Mg2Hg4Se5S (Cm)

This crystal was derived from MgHg2S3 (Imm2) by replacing 83.3% of the S by Se in an ordered pattern.

Our DFT code relaxed the cell in HSE06, with our DFT code's soft PAW datasets, plane waves to 420 eV, Gaussian smearing of 0.02 eV, and energies, forces and stresses corrected to twice the k-points along each axis by r2SCAN's change. A copy was also relaxed with r2SCAN (our DFT code) and the machine-learned potential PET-OMat-S.

Computing times, on virtual CPUs of a shared AMD EPYC server
Method | k-points | One run
HSE06 (our DFT code) | 2×2×2 | 1.9 min on 1 CPU
r2SCAN (our DFT code) | 4×4×4 | 3.2 min on 1 CPU
rSCAN (VASP) | 4×4×4 | not given
DSH (VASP) | 2×2×2 | not given
PET-OMat-S | n/a | under 1 s on 1 CPU
One run is the wall time to compute the 12-atom cell from scratch, at fixed geometry with those k-points, plus any analysis of its bands, orbitals and charges, which differs between methods. One run of DSH (VASP) leaves out the run for its permittivity. Semilocal runs correct the energies, forces and stresses of HSE06 (our DFT code) for a coarse k-mesh, and a single run's time leaves them out.

Spin-orbit coupling is left out of the properties listed below, though the crystal holds Hg. The formation energy's elemental references include the S8 molecule. The HSE06 k-mesh is coarse, which can put its gap about 0.05 eV off.

data_Mg2Hg4Se5S
_symmetry_space_group_name_H-M 'Cm'
_symmetry_Int_Tables_number 8
_cell_length_a 7.402
_cell_length_b 12.841
_cell_length_c 7.402
_cell_angle_alpha 90
_cell_angle_beta 108.98
_cell_angle_gamma 90
loop_
_atom_site_label
_atom_site_fract_x
_atom_site_fract_y
_atom_site_fract_z
Mg1 0.9868 0 0.9942
Mg2 0.5053 0 0.5146
S1 0.6345 0 0.8663
Se1 0.1372 0 0.363
Se2 0.1228 0.1629 0.8766
Se3 0.124 0.3396 0.3763
Hg1 0.0041 0.1654 0.4957
Hg2 0.0041 0.339 0.9954

Band gap (eV): HSE06 gives 1.00, r2SCAN gives 0.53
Formation energy (eV/atom): HSE06 gives −0.680, r2SCAN gives −0.659, PET-OMat-S gives −0.539
Volume per atom (Å³): HSE06 gives 27.72, r2SCAN gives 27.74, PET-OMat-S gives 28.72
Bulk modulus (GPa): PET-OMat-S gives 44

In HSE06 the gap is direct in this ordered cell. PBEsol in our DFT code disagrees on the band gap, giving 0.11 eV. SOGGA typically makes a semiconductor's gap 1.2 eV too narrow. SOGGA in the program VASP disagrees on the band gap, giving 0.14 eV.

At 0 K, HSE06 finds no imaginary vibration at the zone centre.